Relaxed structures from a DFT study of Ge on Ga's site in GaSb (F-43m)

They can include metastable forms and reference structures, such as a clean host or a free molecule. Learned potentials proposed many of the starting structures, and made any amorphous part.

A periodic cell (Ga26GeSb27, charge +1), relaxed in r2SCAN+rVV10:
54
Lattice="9.157 0 -9.157 0 9.157 -9.157 9.157 9.157 0" pbc="T T T"
Sb 10.708 10.706 -16.757
Sb 13.743 13.745 -16.778
Sb 16.779 16.771 -16.777
Sb 10.684 7.633 -13.716
Sb 7.632 10.679 -13.724
Sb 13.739 10.699 -13.732
Sb 10.695 13.742 -13.73
Sb 16.78 13.743 -13.738
Sb 13.736 16.791 -13.735
Ga 6.105 6.113 -12.207
Ga 9.157 9.16 -12.198
Ga 12.205 12.208 -12.2
Sb 10.677 4.59 -10.678
Sb 7.627 7.636 -10.684
Sb 13.718 7.629 -10.682
Sb 4.586 10.681 -10.676
Sb 10.682 10.684 -10.68
Sb 16.762 10.699 -10.71
Sb 7.63 13.715 -10.684
Sb 13.729 13.745 -10.689
Sb 10.694 16.772 -10.693
Ge 9.159 0.014 -9.155
Ga 9.155 6.12 -9.158
Ga 6.113 9.16 -9.155
Ga 12.2 9.158 -9.156
Ga 9.159 12.203 -9.154
Ga 6.093 3.065 -9.134
Ga 3.062 6.098 -9.122
Sb 7.634 4.59 -7.637
Sb 4.595 7.633 -7.628
Sb 10.684 7.632 -7.63
Sb 7.634 10.683 -7.63
Sb 13.727 10.68 -7.635
Sb 10.686 13.719 -7.628
Ga 6.098 0.024 -6.099
Ga 3.058 3.048 -6.101
Ga 9.127 3.069 -6.09
Ga 0.034 6.097 -6.092
Ga 6.101 6.093 -6.102
Ga 12.21 6.115 -6.106
Ga 3.067 9.126 -6.087
Ga 9.158 9.156 -6.112
Ga 6.113 12.209 -6.111
Sb 4.578 4.572 -4.578
Sb 7.632 7.627 -4.595
Sb 10.681 10.679 -4.589
Ga 3.06 0.026 -3.058
Ga 6.097 3.047 -3.056
Ga 0.027 3.064 -3.064
Ga 3.055 6.093 -3.055
Ga 9.128 6.092 -3.06
Ga 6.09 9.118 -3.067
Ga 3.061 3.069 -0.022
Ga 6.098 6.095 -0.034

A periodic cell (Ga26GeSb27, charge -1), relaxed in r2SCAN+rVV10:
54
Lattice="9.157 0 -9.157 0 9.157 -9.157 9.157 9.157 0" pbc="T T T"
Ga 12.099 12.092 -18.247
Ga 15.192 15.217 -18.232
Sb 10.393 10.458 -17.074
Sb 13.653 13.66 -16.788
Sb 16.712 16.756 -16.692
Ga 12.082 9.268 -15.39
Ga 9.232 12.103 -15.366
Ga 9.169 6.109 -15.22
Ga 6.101 9.203 -15.183
Ga 15.248 12.223 -15.25
Ga 12.229 15.248 -15.245
Sb 13.671 10.692 -13.8
Sb 10.687 13.673 -13.809
Sb 10.705 7.675 -13.737
Sb 7.663 10.737 -13.707
Sb 16.796 13.719 -13.708
Sb 13.756 16.783 -13.704
Ga 9.244 15.229 -12.266
Ga 6.137 6.105 -12.177
Ga 12.237 6.166 -12.185
Ga 3.123 9.203 -12.2
Ga 9.17 9.17 -12.197
Ga 15.249 9.292 -12.23
Ga 12.224 12.227 -12.223
Ga 6.147 12.271 -12.172
Sb 10.734 4.605 -10.658
Sb 7.656 7.644 -10.659
Sb 13.782 7.686 -10.66
Sb 4.613 10.737 -10.653
Sb 10.704 10.706 -10.673
Sb 13.764 13.723 -10.672
Sb 10.772 16.766 -10.733
Sb 16.842 10.722 -10.621
Sb 7.669 13.801 -10.643
Ga 6.129 3.08 -9.101
Ga 3.097 6.109 -9.138
Ga 9.178 6.104 -9.137
Ga 6.12 9.17 -9.143
Ga 12.225 9.176 -9.136
Ga 9.175 12.224 -9.142
Sb 7.659 4.607 -7.578
Sb 10.706 7.642 -7.61
Sb 4.581 7.677 -7.605
Sb 7.645 10.706 -7.612
Sb 13.744 10.705 -7.596
Sb 10.698 13.761 -7.614
Ga 3.079 3.097 -6.077
Ga 6.132 6.166 -6.074
Ga 9.183 9.178 -6.091
Sb 4.606 4.63 -4.552
Sb 10.718 10.706 -4.567
Sb 7.661 7.685 -4.537
Ga 0.051 3.075 -3.024
Ge 8.19 8.104 -0.95

A periodic cell (Ga26GeSb27, charge -3), relaxed in r2SCAN+rVV10:
54
Lattice="9.157 0 -9.157 0 9.157 -9.157 9.157 9.157 0" pbc="T T T"
Ga 12.088 12.098 -18.271
Sb 10.504 10.438 -16.965
Sb 13.669 13.618 -16.791
Sb 16.689 16.809 -16.761
Ga 9.2 12.103 -15.38
Ga 12.21 15.189 -15.26
Ga 9.146 6.206 -15.245
Ga 12.248 9.342 -15.232
Ga 15.257 12.209 -15.206
Sb 10.683 13.62 -13.797
Sb 10.735 7.694 -13.722
Sb 7.613 10.712 -13.742
Sb 16.823 13.76 -13.732
Sb 13.734 16.754 -13.737
Sb 13.902 10.651 -13.565
Ga 6.119 6.097 -12.195
Ga 12.205 6.135 -12.159
Ga 9.153 9.175 -12.214
Ga 12.263 12.207 -12.21
Ga 15.587 9.285 -11.885
Sb 10.72 16.814 -10.76
Sb 10.691 4.536 -10.732
Sb 7.646 7.632 -10.668
Sb 13.715 7.684 -10.666
Sb 4.576 10.713 -10.697
Sb 10.674 10.718 -10.67
Sb 7.624 13.849 -10.69
Sb 13.743 13.759 -10.649
Sb 8.28 1.843 -10.041
Ga 9.117 5.983 -9.184
Ga 3.079 6.198 -9.166
Ga 6.102 9.172 -9.159
Ga 15.214 12.119 -9.186
Ga 9.135 12.28 -9.176
Ga 15.143 6.086 -9.085
Ga 12.133 9.096 -9.146
Sb 10.649 7.528 -7.659
Sb 10.664 13.837 -7.651
Sb 7.568 4.528 -7.62
Sb 4.601 7.688 -7.574
Sb 7.643 10.718 -7.635
Sb 13.639 10.681 -7.631
Ga 9.166 9.099 -6.173
Ga 3.024 3.126 -6.133
Ga 6.153 6.129 -6.098
Ga 15.195 9.182 -6.085
Sb 10.69 10.68 -4.669
Sb 4.57 4.635 -4.579
Sb 7.654 7.678 -4.591
Ga 9.243 6.091 -3.159
Ga 12.233 9.179 -3.111
Ga 9.142 12.13 -3.099
Ga 6.117 3.112 -3.041
Ge 8.135 8.351 -1.022

A periodic cell (Ga26GeSb27, charge -3, atomic moments summing to 1 μB), relaxed in r2SCAN+rVV10:
54
Lattice="9.157 0 -9.157 0 9.157 -9.157 9.157 9.157 0" pbc="T T T"
Ga 12.131 12.123 -18.262
Ga 15.226 15.39 -18.13
Sb 10.477 10.393 -17.066
Sb 13.682 13.7 -16.776
Sb 16.53 17.096 -16.595
Ga 9.119 11.963 -15.371
Ga 12.143 9.196 -15.334
Ga 12.133 15.183 -15.252
Ga 15.231 12.225 -15.204
Ga 18.068 15.418 -15.237
Sb 10.62 13.547 -13.84
Sb 10.62 7.682 -13.743
Sb 13.758 10.598 -13.72
Sb 7.498 10.74 -13.685
Sb 16.79 13.7 -13.651
Sb 13.585 16.682 -13.61
Ga 9.307 15.273 -12.319
Ga 12.166 6.178 -12.193
Ga 9.102 9.214 -12.212
Ga 12.241 12.183 -12.23
Ga 15.378 9.193 -12.093
Ga 18.251 12.071 -12.098
Ga 15.241 15.19 -12.145
Sb 11.151 16.74 -11.134
Sb 10.676 4.553 -10.691
Sb 7.623 7.63 -10.673
Sb 10.646 10.736 -10.671
Sb 4.682 10.857 -10.672
Sb 13.713 7.673 -10.644
Sb 13.881 13.528 -10.623
Sb 7.704 14.034 -10.606
Sb 17.162 10.307 -10.393
Ga 3.219 6.104 -9.32
Ga 9.139 6.05 -9.152
Ga 6.132 9.213 -9.162
Ga 9.164 12.343 -9.168
Ga 12.183 9.206 -9.131
Ga 15.419 11.917 -9.14
Ge 9.492 17.164 -9.103
Sb 10.549 14.127 -7.766
Sb 4.603 7.665 -7.665
Sb 7.62 4.503 -7.631
Sb 10.661 7.621 -7.635
Sb 7.65 10.783 -7.638
Sb 13.627 10.784 -7.555
Ga 2.904 3.355 -6.258
Ga 6.135 6.133 -6.129
Ga 9.172 9.202 -6.122
Ga 14.936 9.193 -5.877
Sb 10.675 10.86 -4.686
Sb 4.553 4.678 -4.588
Sb 7.673 7.656 -4.591
Ga 3.237 0.337 -3.239
Ga 6.205 3.306 -2.978

A periodic cell (Ga26GeSb27, charge -2, atomic moments summing to 0.5 μB), relaxed in r2SCAN+rVV10:
54
Lattice="9.157 0 -9.157 0 9.157 -9.157 9.157 9.157 0" pbc="T T T"
Ga 12.078 12.089 -18.266
Ga 15.182 15.189 -18.206
Sb 10.381 10.443 -17.09
Sb 13.637 13.631 -16.779
Sb 16.721 16.772 -16.72
Ga 12.112 9.31 -15.362
Ga 9.21 12.098 -15.391
Ga 12.217 15.236 -15.255
Ga 9.156 6.131 -15.226
Ga 15.241 12.215 -15.224
Sb 10.697 13.638 -13.828
Sb 10.71 7.687 -13.741
Sb 13.753 10.647 -13.715
Sb 7.64 10.729 -13.735
Sb 16.796 13.734 -13.707
Sb 13.745 16.789 -13.726
Ga 9.271 15.196 -12.284
Ga 9.193 3.063 -12.182
Ga 6.124 6.12 -12.189
Ga 12.245 6.189 -12.179
Ga 9.162 9.183 -12.211
Ga 12.248 12.217 -12.227
Ga 6.143 12.271 -12.176
Ga 15.393 9.302 -12.078
Sb 10.732 4.616 -10.678
Sb 7.649 7.654 -10.665
Sb 4.586 10.728 -10.674
Sb 10.697 10.716 -10.678
Sb 13.765 13.736 -10.672
Sb 10.751 16.78 -10.737
Sb 13.792 7.686 -10.629
Sb 7.667 13.806 -10.649
Sb 17.04 10.713 -10.43
Ga 3.089 6.129 -9.154
Ga 6.129 3.061 -9.123
Ga 9.165 6.094 -9.146
Ga 6.105 9.181 -9.149
Ga 12.205 9.169 -9.138
Ga 9.169 12.234 -9.143
Sb 7.633 4.614 -7.582
Sb 10.69 7.636 -7.62
Sb 4.577 7.684 -7.6
Sb 7.637 10.714 -7.613
Sb 13.715 10.736 -7.615
Sb 10.688 13.788 -7.624
Ga 6.071 0.041 -6.073
Ga 3.065 3.119 -6.088
Ga 6.135 6.183 -6.064
Ga 9.176 9.17 -6.1
Sb 4.599 4.642 -4.552
Sb 10.701 10.734 -4.591
Sb 7.684 7.684 -4.52
Ga 3.087 0.038 -3.08
Ge 8.138 7.994 -1.016

A periodic cell (Ga63GeSb64, atomic moments summing to 0.5 μB), relaxed in r2SCAN+rVV10:
128
Lattice="-12.2093 0 12.2093 0 12.2093 12.2093 -12.2093 12.2093 0" pbc="T T T"
Ga -3.061 3.059 0.019
Ga -9.163 12.204 3.046
Ga -3.083 0.007 3.086
Ga -6.112 3.055 3.058
Ga -0.017 3.059 3.061
Ga -9.157 6.106 3.052
Ga -3.056 6.11 3.059
Ga -12.211 9.151 3.061
Ga -6.103 9.155 3.053
Sb -4.578 4.578 4.579
Sb -7.63 7.633 4.58
Sb -10.684 10.684 4.58
Sb -13.743 13.74 4.585
Ga -9.152 3.054 6.098
Ga -3.056 3.057 6.114
Ga -6.104 6.102 6.105
Ga -9.156 9.155 6.106
Ga -3.05 9.155 6.107
Ga -12.213 12.209 6.105
Ga -6.106 12.205 6.103
Ga -9.163 15.26 6.103
Ga -12.207 18.308 6.106
Sb -7.631 4.578 7.631
Sb -10.685 7.631 7.63
Sb -4.579 7.632 7.631
Sb -13.74 10.684 7.629
Sb -7.631 10.683 7.634
Sb -16.793 13.735 7.626
Sb -10.687 13.736 7.631
Sb -13.737 16.794 7.633
Ga -9.123 0.007 9.127
Ga -12.191 3.059 9.149
Ga -6.096 3.057 9.153
Ga -15.261 6.105 9.158
Ga -9.15 6.11 9.154
Ga -3.049 6.11 9.161
Ga -12.211 9.157 9.155
Ga -6.103 9.155 9.159
Ga -15.266 12.211 9.153
Ga -9.16 12.208 9.158
Ga -3.052 12.203 9.158
Ga -12.213 15.262 9.156
Ga -6.107 15.261 9.158
Sb -10.678 4.587 10.679
Sb -13.734 7.632 10.684
Sb -7.627 7.632 10.687
Sb -16.79 10.684 10.679
Sb -10.684 10.682 10.685
Sb -4.581 10.686 10.687
Sb -19.833 13.74 10.675
Sb -13.738 13.736 10.681
Sb -7.632 13.736 10.685
Sb -16.785 16.794 10.681
Sb -10.682 16.79 10.681
Sb -13.729 19.847 10.689
Ga -9.147 3.059 12.191
Ga -12.209 6.104 12.21
Ga -21.356 9.149 12.208
Ga -3.068 9.144 12.21
Ga -15.264 9.157 12.208
Ga -9.155 9.156 12.21
Ga -18.314 12.209 12.206
Ga -12.21 12.21 12.209
Ga -6.107 12.21 12.214
Ga -15.262 15.263 12.206
Ga -9.159 15.262 12.21
Ga -18.313 18.307 12.212
Ga -12.208 18.31 12.211
Ga -6.106 18.31 12.206
Ge -12.207 24.381 12.212
Sb -13.74 4.587 13.741
Sb -16.789 7.631 13.733
Sb -10.684 7.633 13.734
Sb -19.838 10.684 13.734
Sb -13.734 10.682 13.735
Sb -7.63 10.683 13.739
Sb -16.787 13.736 13.732
Sb -10.682 13.735 13.737
Sb -4.583 13.737 13.745
Sb -22.883 13.777 13.743
Sb -19.846 16.79 13.736
Sb -13.738 16.789 13.737
Sb -7.632 16.791 13.735
Sb -16.798 19.838 13.738
Sb -10.685 19.845 13.734
Sb -13.807 22.868 13.793
Ga -9.16 6.103 15.258
Ga -12.208 9.156 15.263
Ga -15.261 12.208 15.259
Ga -9.154 12.21 15.265
Ga -18.316 15.261 15.255
Ga -12.208 15.261 15.26
Ga -15.265 18.315 15.261
Ga -18.316 21.363 15.264
Sb -13.731 7.632 16.791
Sb -16.784 10.683 16.788
Sb -10.68 10.683 16.789
Sb -19.844 13.74 16.784
Sb -13.734 13.736 16.787
Sb -7.626 13.732 16.793
Sb -22.892 16.79 16.782
Sb -16.791 16.789 16.787
Sb -10.683 16.79 16.787
Sb -19.845 19.839 16.784
Sb -13.738 19.839 16.791
Sb -16.8 22.89 16.794
Ga -12.204 12.21 18.312
Ga -15.261 15.261 18.312
Ga -18.316 18.316 18.312
Ga -12.212 18.31 18.313
Ga -21.364 21.363 18.313
Ga -15.266 21.366 18.311
Ga -18.313 24.407 18.315
Sb -13.731 10.687 19.838
Sb -16.788 13.739 19.84
Sb -10.674 13.737 19.837
Sb -19.841 16.789 19.837
Sb -13.737 16.786 19.845
Sb -22.89 19.838 19.831
Sb -16.787 19.842 19.841
Sb -19.835 22.89 19.828
Ga -12.208 9.146 21.352
Ga -21.367 18.315 21.363
Ga -18.317 21.366 21.362
Sb -22.832 22.868 22.824
Sb -13.75 13.771 22.88
Sb -16.783 16.786 22.891
Sb -19.836 19.84 22.89

A periodic cell (Ga63GeSb64, charge +1), relaxed in r2SCAN+rVV10:
128
Lattice="-12.2093 0 12.2093 0 12.2093 12.2093 -12.2093 12.2093 0" pbc="T T T"
Ga -3.066 3.064 0.027
Ga -6.105 6.104 0.005
Ga -9.146 9.145 0.029
Ga -3.064 0.025 3.064
Ga -6.11 3.057 3.059
Ga -0.029 3.065 3.066
Ga -9.15 6.097 3.06
Ga -3.059 6.109 3.059
Ga -12.181 9.145 3.064
Ga -6.098 9.148 3.06
Ga -9.145 12.178 3.066
Sb -4.579 4.577 4.579
Sb -7.63 7.628 4.58
Sb -10.681 10.679 4.593
Sb -13.737 13.735 4.59
Ga -6.105 0.004 6.105
Ga -9.151 3.056 6.1
Ga -3.059 3.057 6.11
Ga -12.206 6.104 6.105
Ga -6.105 6.103 6.105
Ga -0.005 6.104 6.105
Ga -9.15 9.148 6.112
Ga -3.06 9.148 6.098
Ga -15.26 9.159 6.109
Ga -12.21 12.209 6.113
Ga -6.105 12.205 6.105
Ga -9.159 15.259 6.109
Sb -7.63 4.577 7.63
Sb -10.686 7.63 7.632
Sb -4.58 7.628 7.63
Sb -13.735 10.683 7.633
Sb -7.632 10.684 7.632
Sb -16.787 13.732 7.632
Sb -10.683 13.734 7.633
Sb -13.733 16.785 7.631
Ga -9.146 0.025 9.146
Ga -12.183 3.063 9.145
Ga -0.029 9.144 9.146
Ga -3.066 12.177 9.144
Ga -6.101 3.057 9.152
Ga -15.26 6.108 9.159
Ga -9.152 6.108 9.152
Ga -3.06 6.097 9.15
Ga -6.112 9.148 9.15
Ga -18.31 9.158 9.159
Ga -12.209 9.158 9.159
Ga -15.26 12.21 9.159
Ga -9.159 12.207 9.159
Ga -12.211 15.259 9.159
Ga -6.109 15.259 9.159
Ga -9.16 18.31 9.16
Sb -10.682 4.588 10.682
Sb -13.735 7.632 10.683
Sb -7.633 7.63 10.686
Sb -16.785 10.683 10.684
Sb -10.684 10.683 10.684
Sb -4.592 10.679 10.681
Sb -19.83 13.735 10.682
Sb -13.735 13.733 10.684
Sb -7.633 13.734 10.683
Sb -16.788 16.785 10.685
Sb -10.683 16.783 10.683
Sb -13.737 19.825 10.681
Ge -12.209 0.004 12.21
Ga -9.146 3.063 12.183
Ga -12.21 6.111 12.209
Ga -6.105 6.104 12.206
Ga -3.064 9.144 12.181
Ga -15.26 9.158 12.21
Ga -9.159 9.158 12.209
Ga -18.306 12.209 12.21
Ga -12.21 12.209 12.21
Ga -6.113 12.209 12.209
Ga -15.26 15.259 12.208
Ga -9.159 15.259 12.211
Ga -12.209 18.304 12.21
Sb -13.737 4.589 13.737
Sb -16.786 7.63 13.733
Sb -10.684 7.632 13.735
Sb -19.827 10.679 13.738
Sb -13.734 10.683 13.734
Sb -7.633 10.683 13.735
Sb -16.785 13.735 13.736
Sb -10.684 13.733 13.735
Sb -4.59 13.735 13.737
Sb -19.842 16.786 13.74
Sb -13.736 16.784 13.736
Sb -7.631 16.785 13.733
Sb -16.787 19.841 13.74
Sb -10.681 19.826 13.738
Sb -13.75 22.878 13.75
Sb -22.876 13.752 13.754
Ga -9.159 6.109 15.26
Ga -12.211 9.158 15.26
Ga -6.109 9.158 15.26
Ga -15.26 12.207 15.26
Ga -9.159 12.21 15.26
Ga -18.311 15.259 15.26
Ga -12.208 15.259 15.26
Ga -15.26 18.31 15.26
Sb -13.733 7.63 16.786
Sb -16.787 10.684 16.787
Sb -10.684 10.682 16.785
Sb -19.842 13.738 16.786
Sb -13.736 13.735 16.785
Sb -7.632 13.732 16.786
Sb -22.887 16.786 16.787
Sb -16.788 16.787 16.788
Sb -10.685 16.785 16.787
Sb -19.839 19.838 16.788
Sb -13.74 19.841 16.787
Sb -16.787 22.886 16.787
Ga -9.159 9.158 18.31
Ga -12.21 12.209 18.306
Ga -15.26 15.259 18.311
Ga -18.314 18.313 18.314
Sb -13.737 10.679 19.826
Sb -16.786 13.738 19.842
Sb -10.682 13.735 19.829
Sb -19.84 16.787 19.84
Sb -13.74 16.786 19.841
Sb -22.888 19.84 19.841
Sb -16.789 19.838 19.839
Sb -19.84 22.886 19.84
Sb -13.754 13.751 22.876
Sb -16.787 16.786 22.887
Sb -19.841 19.84 22.887
Sb -22.878 22.876 22.877

A periodic cell (Ga63GeSb64, charge -1), relaxed in r2SCAN+rVV10:
128
Lattice="-12.2093 0 12.2093 0 12.2093 12.2093 -12.2093 12.2093 0" pbc="T T T"
Ga -3.051 3.072 0.028
Ga -9.138 9.155 0.018
Ga -9.162 6.114 3.049
Ga -3.06 0.03 3.074
Ga -6.107 3.058 3.052
Ga -12.193 9.154 3.072
Sb -4.581 4.583 4.579
Sb -7.634 7.639 4.576
Sb -10.666 10.711 4.557
Sb -13.714 13.769 4.558
Ga -9.16 3.057 6.104
Ga -3.049 3.052 6.099
Ga -6.107 6.115 6.104
Ga -0.006 6.058 6.053
Ga -9.169 9.172 6.094
Ga -12.222 12.207 6.083
Ga -6.159 12.207 6.051
Sb -7.632 4.583 7.628
Sb -10.687 7.63 7.618
Sb -4.578 7.64 7.631
Sb -13.739 10.683 7.626
Sb -7.633 10.681 7.627
Sb -16.794 13.738 7.625
Sb -10.69 13.732 7.617
Sb -13.742 16.791 7.63
Ga -9.162 12.213 9.147
Ga -12.209 15.261 9.148
Ga -9.136 0.031 9.151
Ga -12.183 3.071 9.162
Ga -6.111 3.053 9.161
Ga -9.165 6.108 9.156
Ga -3.044 6.123 9.166
Ga -12.213 9.154 9.151
Ga -6.096 9.175 9.167
Ga -15.268 12.21 9.152
Sb -10.654 4.571 10.703
Sb -13.738 7.629 10.681
Sb -7.632 7.634 10.675
Sb -16.793 10.683 10.681
Sb -10.683 10.682 10.679
Sb -4.552 10.694 10.682
Sb -13.74 13.739 10.679
Sb -7.633 13.735 10.679
Sb -19.86 13.77 10.705
Sb -16.788 16.792 10.677
Sb -10.688 16.792 10.679
Sb -13.736 19.875 10.682
Ge -0.985 11.217 11.228
Ga -12.217 6.088 12.203
Ga -6.161 6.054 12.204
Ga -15.269 9.154 12.207
Ga -9.161 9.152 12.21
Ga -18.336 12.207 12.199
Ga -12.214 12.208 12.207
Ga -6.102 12.202 12.197
Ga -15.272 15.261 12.211
Ga -9.16 15.265 12.204
Ga -12.225 18.323 12.195
Ga -21.477 15.164 12.31
Ga -15.312 21.33 12.28
Sb -23.133 13.503 13.498
Sb -16.799 7.631 13.734
Sb -10.689 7.622 13.73
Sb -13.74 10.682 13.736
Sb -7.631 10.684 13.73
Sb -16.802 13.732 13.73
Sb -10.685 13.737 13.733
Sb -4.588 13.738 13.734
Sb -19.888 16.742 13.724
Sb -13.74 16.792 13.73
Sb -7.636 16.791 13.733
Sb -16.855 19.778 13.737
Sb -10.69 19.839 13.729
Sb -13.717 4.569 13.765
Sb -19.862 10.712 13.754
Sb -13.761 22.873 13.793
Ga -21.478 12.311 15.153
Ga -24.319 15.166 15.156
Ga -15.262 6.107 15.255
Ga -6.113 9.147 15.258
Ga -18.325 9.173 15.251
Ga -12.21 9.152 15.259
Ga -15.272 12.213 15.258
Ga -9.159 12.208 15.261
Ga -18.333 15.259 15.259
Ga -12.216 15.265 15.26
Ga -21.371 18.301 15.258
Ga -15.279 18.309 15.258
Sb -19.89 13.724 16.738
Sb -22.904 16.745 16.743
Sb -13.744 7.634 16.788
Sb -16.791 10.681 16.786
Sb -10.688 10.684 16.788
Sb -13.739 13.735 16.787
Sb -7.633 13.737 16.786
Sb -16.794 16.782 16.783
Sb -10.686 16.791 16.784
Sb -19.845 19.837 16.785
Sb -13.741 19.834 16.78
Sb -16.792 22.889 16.781
Ga -9.162 9.147 18.308
Ga -15.252 9.175 18.324
Ga -12.222 12.202 18.318
Ga -6.11 12.2 18.311
Ga -21.371 15.258 18.295
Ga -15.275 15.261 18.309
Ga -18.319 18.309 18.311
Ga -12.224 18.307 18.314
Ga -15.265 21.362 18.31
Sb -16.856 13.742 19.774
Sb -10.687 13.738 19.832
Sb -19.846 16.782 19.834
Sb -13.74 16.775 19.843
Sb -22.892 19.781 19.778
Sb -16.792 19.837 19.837
Sb -19.849 22.888 19.838
Sb -13.737 10.693 19.868
Ga -15.304 12.297 21.326
Ga -24.347 21.335 21.322
Ga -18.321 15.262 21.355
Ga -21.37 18.309 21.351
Ga -15.264 18.31 21.366
Ga -18.319 21.363 21.365
Sb -13.75 13.784 22.881
Sb -16.787 16.778 22.89
Sb -19.848 19.834 22.889
Sb -22.836 22.88 22.875
Ga -18.315 18.309 24.408

A periodic cell (Ga63GeSb64, atomic moments summing to 0.5 μB), relaxed in r2SCAN+rVV10:
128
Lattice="-12.2093 0 12.2093 0 12.2093 12.2093 -12.2093 12.2093 0" pbc="T T T"
Ga -3.061 3.062 0.014
Ga -6.104 6.105 0
Ga -9.145 9.146 0.012
Ga -3.065 0.014 3.064
Ga -6.109 3.058 3.056
Ga -0.015 3.062 3.06
Ga -9.154 6.103 3.055
Ga -3.057 6.11 3.057
Ga -12.197 9.143 3.066
Ga -6.102 9.156 3.055
Ga -9.148 12.197 3.061
Sb -4.578 4.578 4.577
Sb -7.63 7.631 4.578
Sb -10.684 10.683 4.582
Sb -13.737 13.737 4.581
Ga -6.106 0.003 6.106
Ga -9.154 3.058 6.1
Ga -3.056 3.058 6.108
Ga -12.212 6.104 6.107
Ga -6.106 6.105 6.104
Ga -0.001 6.105 6.105
Ga -15.262 9.159 6.106
Ga -9.156 9.157 6.107
Ga -3.055 9.156 6.103
Ga -12.212 12.211 6.108
Ga -6.105 12.212 6.105
Ga -9.16 15.261 6.106
Sb -7.63 4.579 7.63
Sb -10.685 7.631 7.63
Sb -4.58 7.63 7.628
Sb -13.736 10.683 7.63
Sb -7.63 10.684 7.63
Sb -16.787 13.735 7.63
Sb -10.684 13.735 7.631
Sb -13.735 16.788 7.63
Ga -9.147 0.015 9.145
Ga -12.195 3.062 9.148
Ga -0.013 9.146 9.145
Ga -3.061 12.197 9.148
Ga -6.101 3.058 9.153
Ga -15.261 6.108 9.16
Ga -9.154 6.11 9.153
Ga -3.056 6.104 9.154
Ga -18.314 9.159 9.158
Ga -12.21 9.159 9.158
Ga -6.107 9.157 9.155
Ga -15.263 12.211 9.157
Ga -9.159 12.209 9.158
Ga -12.211 15.263 9.158
Ga -6.107 15.262 9.159
Ga -9.158 18.314 9.157
Sb -10.681 4.584 10.68
Sb -13.734 7.632 10.684
Sb -7.63 7.631 10.683
Sb -16.787 10.682 10.681
Sb -10.684 10.682 10.684
Sb -4.583 10.684 10.684
Sb -19.834 13.737 10.679
Sb -13.736 13.735 10.681
Sb -7.632 13.735 10.683
Sb -16.787 16.789 10.683
Sb -10.682 16.788 10.681
Sb -13.736 19.834 10.681
Ga -9.149 3.062 12.194
Ga -12.21 6.108 12.209
Ga -6.107 6.104 12.21
Ga -3.065 9.144 12.197
Ga -15.263 9.159 12.21
Ga -9.158 9.159 12.21
Ga -18.312 12.211 12.207
Ga -12.211 12.212 12.209
Ga -6.109 12.212 12.211
Ge -0.008 12.205 12.213
Ga -15.262 15.263 12.208
Ga -9.159 15.263 12.211
Ga -12.209 18.312 12.21
Sb -13.737 4.584 13.736
Sb -16.788 7.63 13.733
Sb -10.685 7.632 13.733
Sb -19.834 10.682 13.733
Sb -13.733 10.682 13.734
Sb -7.631 10.683 13.736
Sb -16.787 13.734 13.733
Sb -10.682 13.734 13.735
Sb -4.582 13.737 13.736
Sb -19.842 16.787 13.736
Sb -13.736 16.788 13.735
Sb -7.63 16.788 13.734
Sb -16.79 19.838 13.737
Sb -10.681 19.834 13.735
Sb -22.863 13.762 13.762
Sb -13.768 22.852 13.77
Ga -9.161 6.107 15.259
Ga -12.211 9.159 15.263
Ga -6.107 9.158 15.261
Ga -15.261 12.209 15.261
Ga -9.158 12.212 15.262
Ga -18.315 15.261 15.26
Ga -12.209 15.263 15.261
Ga -15.263 18.314 15.262
Sb -13.734 7.631 16.788
Sb -16.787 10.684 16.788
Sb -10.682 10.682 16.786
Sb -19.841 13.737 16.787
Sb -13.734 13.734 16.785
Sb -7.63 13.735 16.787
Sb -22.891 16.788 16.787
Sb -16.789 16.787 16.788
Sb -10.684 16.788 16.787
Sb -19.841 19.839 16.787
Sb -13.738 19.838 16.79
Sb -16.791 22.89 16.789
Ga -9.159 9.158 18.313
Ga -12.208 12.211 18.31
Ga -15.261 15.261 18.314
Ga -18.315 18.317 18.315
Sb -13.733 10.683 19.833
Sb -16.787 13.737 19.841
Sb -10.68 13.737 19.833
Sb -19.839 16.787 19.838
Sb -13.738 16.787 19.842
Sb -22.89 19.838 19.838
Sb -16.787 19.841 19.84
Sb -19.839 22.889 19.838
Sb -13.763 13.764 22.861
Sb -16.787 16.788 22.89
Sb -19.838 19.838 22.889
Sb -22.864 22.863 22.865

A periodic cell (Ga26GeSb27, charge +1), relaxed in HSE06:
54
Lattice="9.157 0 -9.157 0 9.157 -9.157 9.157 9.157 0" pbc="T T T"
Sb 10.708 10.706 -16.757
Sb 13.743 13.745 -16.778
Sb 16.779 16.771 -16.777
Sb 10.684 7.633 -13.716
Sb 7.632 10.679 -13.724
Sb 13.739 10.699 -13.732
Sb 10.695 13.742 -13.73
Sb 16.78 13.743 -13.738
Sb 13.736 16.791 -13.735
Ga 6.105 6.113 -12.207
Ga 9.157 9.16 -12.198
Ga 12.205 12.208 -12.2
Sb 10.677 4.59 -10.678
Sb 7.627 7.636 -10.684
Sb 13.718 7.629 -10.682
Sb 4.586 10.681 -10.676
Sb 10.682 10.684 -10.68
Sb 16.762 10.699 -10.71
Sb 7.63 13.715 -10.684
Sb 13.729 13.745 -10.689
Sb 10.694 16.772 -10.693
Ge 9.159 0.014 -9.155
Ga 9.155 6.12 -9.158
Ga 6.113 9.16 -9.155
Ga 12.2 9.158 -9.156
Ga 9.159 12.203 -9.154
Ga 6.093 3.065 -9.134
Ga 3.062 6.098 -9.122
Sb 7.634 4.59 -7.637
Sb 4.595 7.633 -7.628
Sb 10.684 7.632 -7.63
Sb 7.634 10.683 -7.63
Sb 13.727 10.68 -7.635
Sb 10.686 13.719 -7.628
Ga 6.098 0.024 -6.099
Ga 3.058 3.048 -6.101
Ga 9.127 3.069 -6.09
Ga 0.034 6.097 -6.092
Ga 6.101 6.093 -6.102
Ga 12.21 6.115 -6.106
Ga 3.067 9.126 -6.087
Ga 9.158 9.156 -6.112
Ga 6.113 12.209 -6.111
Sb 4.578 4.572 -4.578
Sb 7.632 7.627 -4.595
Sb 10.681 10.679 -4.589
Ga 3.06 0.026 -3.058
Ga 6.097 3.047 -3.056
Ga 0.027 3.064 -3.064
Ga 3.055 6.093 -3.055
Ga 9.128 6.092 -3.06
Ga 6.09 9.118 -3.067
Ga 3.061 3.069 -0.022
Ga 6.098 6.095 -0.034
